Relaxed structures: Mn3Si2Te6

In Mn3Si2Te6, every Mn atom was replaced by Tc or Re. Each began in the structure of Mn3Si2Te6, and the atoms and the lattice relaxed within its symmetry.

Mn3Si2Te6 (P-31c), spin-polarized, not the ground state, relaxed in r2SCAN (VASP):
{"group": "P-31c", "cell": {"a": 7.075, "c": 14.464}, "sites": [["Mn", "2c", "1/3", "2/3", 0.25], ["Mn", "4f", "1/3", "2/3", 0.5009], ["Si", "4e", 0, 0, 0.0805], ["Te", "12i", 0.0023, 0.3452, 0.1255]]}

Mn3Si2Te6 (P-31c), spin-polarized, not the ground state, relaxed in PBEsol (VASP):
{"group": "P-31c", "cell": {"a": 6.908, "c": 13.32}, "sites": [["Mn", "2c", "1/3", "2/3", 0.25], ["Mn", "4f", "1/3", "2/3", 0.0072], ["Si", "4e", 0, 0, 0.087], ["Te", "12i", 0.0083, 0.3617, 0.6301]]}

Tc3Si2Te6 (P-31c), unstable to distortion according to a learned potential, relaxed in PBEsol (VASP) (doubtful: a missing or small moment may come from starting with too little spin, or none):
{"group": "P-31c", "cell": {"a": 7.106, "c": 11.463}, "sites": [["Si", "4e", 0, 0, 0.104], ["Tc", "2c", "1/3", "2/3", 0.25], ["Tc", "4f", "1/3", "2/3", 0.5077], ["Te", "12i", 0.0089, 0.3674, 0.122]]}

Re3Si2Te6 (P-31c), relaxed in PBEsol (VASP):
{"group": "P-31c", "cell": {"a": 7.421, "c": 10.404}, "sites": [["Re", "2c", "1/3", "2/3", 0.25], ["Re", "4f", "1/3", "2/3", 0.0023], ["Si", "4e", 0, 0, 0.1234], ["Te", "12i", 0.0087, 0.3602, 0.6261]]}

Tc3Si2Te6 (P-31c), held on the lattice of Mn3Si2Te6, relaxed in r2SCAN (VASP) (doubtful: a missing or small moment may come from starting with too little spin, or none):
{"group": "P-31c", "cell": {"a": 7.077, "c": 14.458}, "sites": [["Si", "4e", 0, 0, 0.0817], ["Tc", "2c", "1/3", "2/3", 0.25], ["Tc", "4f", "1/3", "2/3", 0.0117], ["Te", "12i", 0.0196, 0.3713, 0.1178]]}

Tc3Si2Te6 (P-31c), held on the lattice of Mn3Si2Te6, relaxed in PBEsol (VASP) (doubtful: a missing or small moment may come from starting with too little spin, or none):
{"group": "P-31c", "cell": {"a": 6.908, "c": 13.325}, "sites": [["Si", "4e", 0, 0, 0.0876], ["Tc", "2c", "1/3", "2/3", 0.25], ["Tc", "4f", "1/3", "2/3", 0.002], ["Te", "12i", 0.0123, 0.3716, 0.1201]]}
